Relaxed structures from a DFT study of SiGe (F-43m) with C on 3.12% of the Si sites (7.3×10²⁰ cm⁻³); ordered alloy, periodic array of neutral dopants, at the undoped r2SCAN lattice

They can include metastable forms, forms that only their symmetry keeps from distorting, and reference structures, such as a clean host or a free molecule. Many lattices were held, and may come from another functional.

A doped cell (1 C, 32 Ge and 31 Si atoms), relaxed in r2SCAN on the undoped crystal's lattice:
64
Lattice="11.0936 0 0 0 11.0936 0 0 0 11.0936" pbc="T T T"
Ge 5.553 0.028 0.024
Ge 2.803 2.778 0.025
Ge 11.071 5.546 0.024
Ge 8.321 8.296 0.024
Si 1.394 1.389 1.386
Si 6.946 1.442 1.438
Si 4.217 4.172 1.439
Si 9.656 4.154 1.438
Si 1.385 6.935 1.386
Si 6.928 6.882 1.437
Si 4.164 9.713 1.385
Si 9.709 9.704 1.386
Ge 2.804 0.029 2.774
Ge 8.324 0.001 2.769
Ge 0.002 2.773 2.769
Ge 2.775 5.55 2.769
Ge 5.547 8.322 2.769
Ge 11.071 8.297 2.775
Ge 5.717 2.943 2.939
Ge 8.156 5.382 2.939
Si 9.657 1.441 4.149
Si 4.216 6.882 4.148
Si 4.217 1.442 4.167
Si 1.389 4.161 4.159
C 6.937 4.162 4.159
Si 9.656 6.882 4.167
Si 1.391 9.71 4.157
Si 6.936 9.708 4.158
Ge 8.157 2.943 5.377
Ge 5.717 5.382 5.376
Ge 5.548 0.002 5.548
Ge 11.071 0.028 5.542
Ge 2.777 2.772 5.548
Ge 0.002 5.551 5.548
Ge 2.803 8.296 5.542
Ge 8.325 8.323 5.548
Si 1.385 1.389 6.931
Si 6.927 1.443 6.878
Si 4.218 4.152 6.878
Si 9.657 4.172 6.879
Si 1.394 6.935 6.931
Si 6.946 6.881 6.879
Si 4.164 9.705 6.931
Si 9.71 9.714 6.931
Ge 2.775 0 8.321
Ge 8.321 0.029 8.291
Ge 5.548 2.773 8.319
Ge 11.071 2.778 8.292
Ge 2.804 5.546 8.291
Ge 8.324 5.551 8.32
Ge 0.003 8.323 8.32
Ge 5.553 8.296 8.293
Si 4.164 1.389 9.71
Si 9.71 1.39 9.701
Si 1.391 4.163 9.704
Si 6.936 4.162 9.706
Si 4.164 6.935 9.701
Si 9.709 6.934 9.71
Si 1.389 9.708 9.706
Si 6.938 9.71 9.704
Ge 0.003 0.001 11.091
Ge 8.325 2.773 11.091
Ge 5.547 5.551 11.091
Ge 2.776 8.323 11.091
